Crystal record: Mg2SiGeO6 (R3)

Mg2SiGeO6 was built from Mg2SnGeO6 (R3; itself made from MgGeO3 by substitution) by replacing Sn by Si.

PBE: plane-wave DFT, gave the structure
B3LYP+D3(BJ): hybrid DFT, at the PBE geometry
PET-OMat-S: machine-learned potential, relaxed for itself

Computing times, on virtual CPUs of a shared Intel Xeon (Granite Rapids) server
Method | k-points | One run
PBE | 6×6×6 | 44 s on 1 CPU
B3LYP+D3(BJ) | 3×3×3 | 33 s on 1 CPU
PET-OMat-S | n/a | under 1 s on 1 CPU
One run is the wall time to compute the 10-atom cell from scratch, at fixed geometry with those k-points, plus any analysis of its bands, orbitals and charges, which differs between methods.

The B3LYP+D3(BJ) k-mesh misses a band edge, which was reached by a step of 0.10 eV along the PBE bands. In PBE, the valence edge lies off the points of symmetry and was only roughly located, which at times puts the hole mass 10% or more off.

data_Mg2SiGeO6
_symmetry_space_group_name_H-M 'R3'
_symmetry_Int_Tables_number 146
_cell_length_a 4.902
_cell_length_b 4.902
_cell_length_c 13.791
_cell_angle_alpha 90
_cell_angle_beta 90
_cell_angle_gamma 120
loop_
_atom_site_label
_atom_site_fract_x
_atom_site_fract_y
_atom_site_fract_z
O1 0.3634 0.0483 0.0919
O2 0.3337 0.2906 0.2429
Mg1 0 0 0.3589
Mg2 0 0 0.6385
Ge1 0 0 0.1547
Si1 0 0 0.8435

Mg has 6 O at 2.02 to 2.22 Å; Si has 6 O at 1.79 to 1.86 Å; Ge has 6 O at 1.89 to 1.96 Å.

Property | Method and value
Band gap (eV) | PBE gives 4.42, B3LYP+D3(BJ) gives 6.57
Formation energy (eV/atom) | PBE gives −2.386
Volume per atom (Å³) | PBE gives 9.57, PET-OMat-S gives 9.57
Bulk modulus (GPa) | PET-OMat-S gives 175
Harmonic-mean electron mass (m_e) | PBE gives 0.394
Harmonic-mean hole mass (m_e) | PBE gives 2.30

In PBE the gap is indirect; the valence edge is mainly O p.

At 0 K, PET-OMat-S finds no imaginary vibration in a supercell of 80 atoms.